Relaxed structures: NaLaRu2O6

In NaLaRu2O6, every Ru atom was replaced by Ti or Zr. Each began in the structure of NaLaRu2O6, and the atoms and the lattice relaxed within its symmetry.

NaLaTi2O6 (I-42m), relaxed in PBE (Quantum ESPRESSO):
{"group": "I-42m", "cell": {"a": 5.47, "c": 7.87}, "sites": [["La", "2a", 0, 0, 0], ["Na", "2b", 0, 0, 0.5], ["O", "4c", 0, 0.5, 0], ["O", "8i", 0.203, 0.203, 0.7543], ["Ti", "4d", 0, 0.5, 0.25]]}

NaLaZr2O6 (I-42m), held on the lattice of NaLaRu2O6, relaxed in PBE (Quantum ESPRESSO):
{"group": "I-42m", "cell": {"a": 5.477, "c": 7.969}, "sites": [["La", "2a", 0, 0, 0], ["Na", "2b", 0, 0, 0.5], ["O", "4c", 0, 0.5, 0], ["O", "8i", 0.1713, 0.1713, 0.7532], ["Zr", "4d", 0, 0.5, 0.25]]}
